Relaxed structures: Nb3CN2

One point defect at a time was put into Nb3CN2: C vacancy; N vacancy; Nb vacancy (next to 3 C and 3 N). The perfect cell has 24 atoms. Its lattice was held, and the atoms relaxed.

Nb3CN2 (P-6m2), relaxed in r2SCAN+D3(BJ):
{"group": "P-6m2", "cell": {"a": 2.975, "c": 8.566}, "sites": [["C", "1b", 0, 0, 0.5], ["N", "2g", 0, 0, 0.1632], ["Nb", "1c", "1/3", "2/3", 0], ["Nb", "2h", "1/3", "2/3", 0.3349]]}

A neutral C vacancy in Nb3CN2 (P-6m2), 24-atom cell, relaxed in r2SCAN:
{"group": "P-6m2", "cell": {"a": 5.973, "c": 8.594}, "sites": [["C", "3k", 0.0028, 0.5014, 0.5], ["N", "2g", 0, 0, 0.1645], ["N", "6n", 0.0025, 0.5013, 0.1637], ["Nb", "1e", "2/3", "1/3", 0], ["Nb", "2i", "2/3", "1/3", 0.335], ["Nb", "3j", 0.1661, 0.3321, 0], ["Nb", "6n", 0.1689, 0.3378, 0.3319]]}

A neutral C vacancy in Nb3CN2 (P-6m2), 24-atom cell, relaxed in PBE:
{"group": "P-6m2", "cell": {"a": 5.986, "c": 8.614}, "sites": [["C", "3k", 0.0029, 0.5015, 0.5], ["N", "2g", 0, 0, 0.1649], ["N", "6n", 0.0025, 0.5013, 0.1637], ["Nb", "1e", "2/3", "1/3", 0], ["Nb", "2i", "2/3", "1/3", 0.3349], ["Nb", "3j", 0.166, 0.3321, 0], ["Nb", "6n", 0.1688, 0.3376, 0.332]]}

A neutral C vacancy in Nb3CN2 (P-6m2), 24-atom cell, relaxed in r2SCAN+D3(BJ):
{"group": "P-6m2", "cell": {"a": 5.949, "c": 8.566}, "sites": [["C", "3k", 0.0027, 0.5014, 0.5], ["N", "2g", 0, 0, 0.1645], ["N", "6n", 0.0025, 0.5012, 0.1638], ["Nb", "1e", "2/3", "1/3", 0], ["Nb", "2i", "2/3", "1/3", 0.335], ["Nb", "3j", 0.1661, 0.3322, 0], ["Nb", "6n", 0.1686, 0.3373, 0.3321]]}

A neutral N vacancy in Nb3CN2 (P-6m2), 24-atom cell, relaxed in r2SCAN+D3(BJ):
{"group": "P3m1", "cell": {"a": 5.949, "c": 8.566}, "sites": [["C", "1a", 0, 0, 0.5018], ["C", "3d", 0.002, 0.501, 0.4998], ["N", "1a", 0, 0, 0.1619], ["N", "3d", 0.0008, 0.5004, 0.1634], ["N", "3d", 0.002, 0.501, 0.837], ["Nb", "1c", "2/3", "1/3", 0.3344], ["Nb", "1c", "2/3", "1/3", 0.6661], ["Nb", "1c", "2/3", "1/3", 0.9993], ["Nb", "3d", 0.1658, 0.3315, 0.335], ["Nb", "3d", 0.1684, 0.3368, 0.6631], ["Nb", "3d", 0.1686, 0.3371, 0.0016]]}

A neutral Nb vacancy (next to 3 C and 3 N) in Nb3CN2 (P-6m2), 24-atom cell, relaxed in r2SCAN:
{"group": "P3m1", "cell": {"a": 5.973, "c": 8.594}, "sites": [["C", "1b", "1/3", "2/3", 0.4949], ["C", "3d", 0.3583, 0.1792, 0.5057], ["N", "1b", "1/3", "2/3", 0.1652], ["N", "1b", "1/3", "2/3", 0.8391], ["N", "3d", 0.3306, 0.1653, 0.8362], ["N", "3d", 0.3529, 0.1764, 0.1589], ["Nb", "1a", 0, 0, 0.0116], ["Nb", "1a", 0, 0, 0.6518], ["Nb", "3d", 0.0042, 0.5021, 0.665], ["Nb", "3d", 0.5006, 0.0013, 0.0004], ["Nb", "3d", 0.5077, 0.0154, 0.3347]]}

A neutral Nb vacancy (next to 3 C and 3 N) in Nb3CN2 (P-6m2), 24-atom cell, relaxed in PBE:
{"group": "P3m1", "cell": {"a": 5.986, "c": 8.614}, "sites": [["C", "1b", "1/3", "2/3", 0.4955], ["C", "3d", 0.3587, 0.1794, 0.5054], ["N", "1b", "1/3", "2/3", 0.1651], ["N", "1b", "1/3", "2/3", 0.839], ["N", "3d", 0.3302, 0.1651, 0.8362], ["N", "3d", 0.3527, 0.1763, 0.1585], ["Nb", "1a", 0, 0, 0.0112], ["Nb", "1a", 0, 0, 0.6521], ["Nb", "3d", 0.0033, 0.5016, 0.6653], ["Nb", "3d", 0.5007, 0.0014, 0.0005], ["Nb", "3d", 0.5073, 0.0145, 0.3348]]}

A neutral Nb vacancy (next to 3 C and 3 N) in Nb3CN2 (P-6m2), 24-atom cell, relaxed in r2SCAN+D3(BJ):
{"group": "P3m1", "cell": {"a": 5.949, "c": 8.566}, "sites": [["C", "1b", "1/3", "2/3", 0.4949], ["C", "3d", 0.3576, 0.1788, 0.5054], ["N", "1b", "1/3", "2/3", 0.1654], ["N", "1b", "1/3", "2/3", 0.839], ["N", "3d", 0.3304, 0.1652, 0.836], ["N", "3d", 0.352, 0.176, 0.1593], ["Nb", "1a", 0, 0, 0.0118], ["Nb", "1a", 0, 0, 0.6517], ["Nb", "3d", 0.0043, 0.5021, 0.6651], ["Nb", "3d", 0.5007, 0.0013, 0.0004], ["Nb", "3d", 0.5074, 0.0148, 0.3346]]}
